Relaxed structures: YAlSi

One point defect at a time was put into YAlSi: Y-on-Al antisite; Si vacancy. The perfect cell has 36 atoms. Its lattice was held, and the atoms relaxed.

YAlSi (Cmcm), relaxed in PBE (GPAW):
{"group": "Cmcm", "cell": {"a": 4.007, "b": 10.309, "c": 5.716}, "sites": [["Al", "4a", 0, 0, 0], ["Si", "4c", 0, 0.4008, 0.75], ["Y", "4c", 0, 0.3051, 0.25]]}

A neutral Y-on-Al antisite in YAlSi (Cmcm), 36-atom cell, relaxed in PBE (GPAW):
{"group": "C2/m", "cell": {"a": 15.394, "b": 12.02, "c": 10.309, "beta": 132.04}, "sites": [["Al", "2d", 0, 0.5, 0.5], ["Al", "4g", 0, 0.3325, 0], ["Al", "4h", 0, 0.1665, 0.5], ["Al", "4i", 0.2444, 0.5, 0.7434], ["Al", "8j", 0.2498, 0.1656, 0.7508], ["Si", "4i", 0.1249, 0, 0.5231], ["Si", "4i", 0.1262, 0.5, 0.0273], ["Si", "8j", 0.1235, 0.3336, 0.5251], ["Si", "8j", 0.1298, 0.1714, 0.0261], ["Y", "2a", 0, 0, 0], ["Y", "4i", 0.1239, 0.5, 0.3178], ["Y", "4i", 0.1258, 0, 0.8168], ["Y", "8j", 0.1239, 0.3347, 0.8187], ["Y", "8j", 0.1279, 0.1719, 0.3265]]}

A neutral Si vacancy in YAlSi (Cmcm), 36-atom cell, relaxed in PBE (GPAW):
{"group": "Imm2", "cell": {"a": 11.432, "b": 12.02, "c": 10.309}, "sites": [["Al", "4c", 0.125, 0, 0.8751], ["Al", "4c", 0.1253, 0.5, 0.3791], ["Al", "8e", 0.1236, 0.3326, 0.8703], ["Al", "8e", 0.1242, 0.1675, 0.3771], ["Si", "2a", 0, 0, 0.274], ["Si", "4c", 0.2458, 0.5, 0.9721], ["Si", "4d", 0, 0.1633, 0.7761], ["Si", "4d", 0, 0.3349, 0.2763], ["Si", "8e", 0.2485, 0.1687, 0.9745], ["Y", "2a", 0, 0, 0.5683], ["Y", "2b", 0, 0.5, 0.0633], ["Y", "4c", 0.2467, 0, 0.1813], ["Y", "4d", 0, 0.1679, 0.0701], ["Y", "4d", 0, 0.3328, 0.5735], ["Y", "8e", 0.2496, 0.1674, 0.681]]}
